Relaxed structures: PbBi2Sb2Te7

In PbBi2Sb2Te7, one Sb atom in 6 (site 2 of 2) was replaced by Mg, Ge or Cd. All runs used one cell of 36 atoms, in which the atoms and the lattice relaxed.

PbBi2Sb2Te7 (P3m1), relaxed in PBE+D3(BJ) (Quantum ESPRESSO):
{"group": "P3m1", "cell": {"a": 4.367, "c": 23.535}, "sites": [["Bi", "1b", "1/3", "2/3", 0.3323], ["Bi", "1c", "2/3", "1/3", 0.9163], ["Pb", "1a", 0, 0, 0.5024], ["Sb", "1b", "1/3", "2/3", 0.0836], ["Sb", "1c", "2/3", "1/3", 0.6676], ["Te", "1a", 0, 0, 0.0021], ["Te", "1a", 0, 0, 0.2579], ["Te", "1a", 0, 0, 0.7381], ["Te", "1b", "1/3", "2/3", 0.5858], ["Te", "1b", "1/3", "2/3", 0.8414], ["Te", "1c", "2/3", "1/3", 0.1544], ["Te", "1c", "2/3", "1/3", 0.4182]]}

Mg substituting for Sb (site 2 of 2) in PbBi2Sb2Te7 (P3m1), 1 in 6, relaxed in PBE+D3(BJ) (Quantum ESPRESSO):
{"group": "P31m", "cell": {"a": 7.519, "c": 23.578}, "sites": [["Bi", "1a", 0, 0, 0.0862], ["Bi", "2b", "1/3", "2/3", 0.0855], ["Bi", "3c", 0, 0.3329, 0.6661], ["Mg", "1a", 0, 0, 0.3354], ["Pb", "3c", 0, 0.6615, 0.4949], ["Sb", "2b", "1/3", "2/3", 0.3311], ["Sb", "3c", 0, 0.3327, 0.9169], ["Te", "1a", 0, 0, 0.5784], ["Te", "1a", 0, 0, 0.8453], ["Te", "2b", "1/3", "2/3", 0.5813], ["Te", "2b", "1/3", "2/3", 0.8455], ["Te", "3c", 0, 0.321, 0.4121], ["Te", "3c", 0, 0.3318, 0.1606], ["Te", "3c", 0, 0.6649, 0.9981], ["Te", "3c", 0, 0.6655, 0.7413], ["Te", "3c", 0, 0.6754, 0.2661]]}

Ge substituting for Sb (site 2 of 2) in PbBi2Sb2Te7 (P3m1), 1 in 6, relaxed in PBE+D3(BJ) (Quantum ESPRESSO):
{"group": "P31m", "cell": {"a": 7.515, "c": 23.651}, "sites": [["Bi", "1a", 0, 0, 0.0853], ["Bi", "2b", "1/3", "2/3", 0.0848], ["Bi", "3c", 0, 0.3324, 0.6667], ["Ge", "1a", 0, 0, 0.3294], ["Pb", "3c", 0, 0.6649, 0.4954], ["Sb", "2b", "1/3", "2/3", 0.3319], ["Sb", "3c", 0, 0.3334, 0.9164], ["Te", "1a", 0, 0, 0.582], ["Te", "1a", 0, 0, 0.8454], ["Te", "2b", "1/3", "2/3", 0.5818], ["Te", "2b", "1/3", "2/3", 0.8454], ["Te", "3c", 0, 0.3327, 0.4143], ["Te", "3c", 0, 0.3334, 0.1601], ["Te", "3c", 0, 0.6663, 0.742], ["Te", "3c", 0, 0.6665, 0.9984], ["Te", "3c", 0, 0.6715, 0.2635]]}

Cd substituting for Sb (site 2 of 2) in PbBi2Sb2Te7 (P3m1), 1 in 6, relaxed in PBE+D3(BJ) (Quantum ESPRESSO):
{"group": "P31m", "cell": {"a": 7.528, "c": 23.59}, "sites": [["Bi", "1a", 0, 0, 0.0852], ["Bi", "2b", "1/3", "2/3", 0.0851], ["Bi", "3c", 0, 0.332, 0.6666], ["Cd", "1a", 0, 0, 0.3295], ["Pb", "3c", 0, 0.6619, 0.4954], ["Sb", "2b", "1/3", "2/3", 0.3322], ["Sb", "3c", 0, 0.3329, 0.9168], ["Te", "1a", 0, 0, 0.5802], ["Te", "1a", 0, 0, 0.8453], ["Te", "2b", "1/3", "2/3", 0.5818], ["Te", "2b", "1/3", "2/3", 0.8454], ["Te", "3c", 0, 0.3245, 0.4137], ["Te", "3c", 0, 0.3299, 0.1602], ["Te", "3c", 0, 0.6646, 0.2643], ["Te", "3c", 0, 0.6648, 0.9982], ["Te", "3c", 0, 0.6657, 0.7417]]}
